Relaxed structures: NbSeSBr2

Sheets with different numbers of (001) layers were taken from layered NbSeSBr2, stacked as in the bulk. Indices refer to the conventional cell of the ordered crystal (C2/m). Each sheet stands free in vacuum, and its atoms and in-plane lattice relaxed.

A sheet of NbSeSBr2 (C2/m), 1 layer, relaxed in r2SCAN+D3(BJ) (VASP):
10
Lattice="6.6608 -0.0316 0 -3.308 5.7871 0 0 0 17.047" pbc="T T F"
S -0.037 0.065 6.497
Br 2.329 2.764 6.984
Br -0.211 5.151 6.984
Se -0.965 1.687 7.559
Nb 1.257 0.718 8.523
Nb 2.096 5.037 8.523
Se -2.343 4.1 9.488
Br 3.564 0.605 10.063
Br 1.023 2.991 10.063
S -3.271 5.722 10.55

A sheet of NbSeSBr2 (C2/m), 1 layer, relaxed in PBE+D3(BJ) (GPAW):
10
Lattice="6.6315 -0.0183 0 -3.2821 5.7418 0 0 0 17.047" pbc="T T F"
S -0.031 0.055 6.496
Br 2.329 2.748 6.98
Br -0.201 5.111 6.98
Se -0.97 1.697 7.561
Nb 1.26 0.72 8.523
Nb 2.09 5.003 8.523
Se -2.312 4.045 9.486
Br 3.55 0.612 10.067
Br 1.02 2.975 10.067
S -3.251 5.687 10.551

A sheet of NbSeSBr2 (C2/m), 2 layers, relaxed in r2SCAN+D3(BJ) (VASP):
20
Lattice="6.6602 -0.0255 0 -3.3025 5.7775 0 0 0 23.4241" pbc="T T F"
S -0.037 0.065 6.443
Br 2.335 2.764 6.929
Br -0.208 5.143 6.929
Se -0.965 1.688 7.503
Nb 1.256 0.72 8.468
Nb 2.1 5.034 8.468
Se -2.339 4.092 9.446
Br 3.557 0.615 9.997
Br 1.023 2.999 9.997
S -3.269 5.719 10.494
S -1.221 2.137 12.93
Br 1.915 1.438 13.427
Br 1.146 4.831 13.427
Se -2.152 3.765 13.978
Nb 4.215 1.334 14.956
Nb 0.069 2.796 14.956
Se -0.224 0.391 15.921
Br 2.378 2.688 16.495
Br -0.165 5.067 16.495
S -1.151 2.014 16.981

A sheet of NbSeSBr2 (C2/m), 2 layers, relaxed in PBE+D3(BJ) (GPAW):
20
Lattice="6.6326 -0.0099 0 -3.2754 5.7302 0 0 0 23.4241" pbc="T T F"
S -0.033 0.057 6.475
Br 2.333 2.753 6.958
Br -0.199 5.106 6.958
Se -0.973 1.701 7.536
Nb 1.257 0.726 8.501
Nb 2.094 5.006 8.501
Se -2.31 4.04 9.481
Br 3.54 0.631 10.029
Br 1.017 2.99 10.029
S -3.252 5.689 10.528
S -1.202 2.103 12.896
Br 1.914 1.421 13.395
Br 1.161 4.792 13.395
Se -2.144 3.752 13.943
Nb 4.197 1.325 14.923
Nb 0.085 2.776 14.923
Se -0.206 0.36 15.888
Br 2.377 2.676 16.466
Br -0.155 5.029 16.466
S -1.146 2.004 16.949
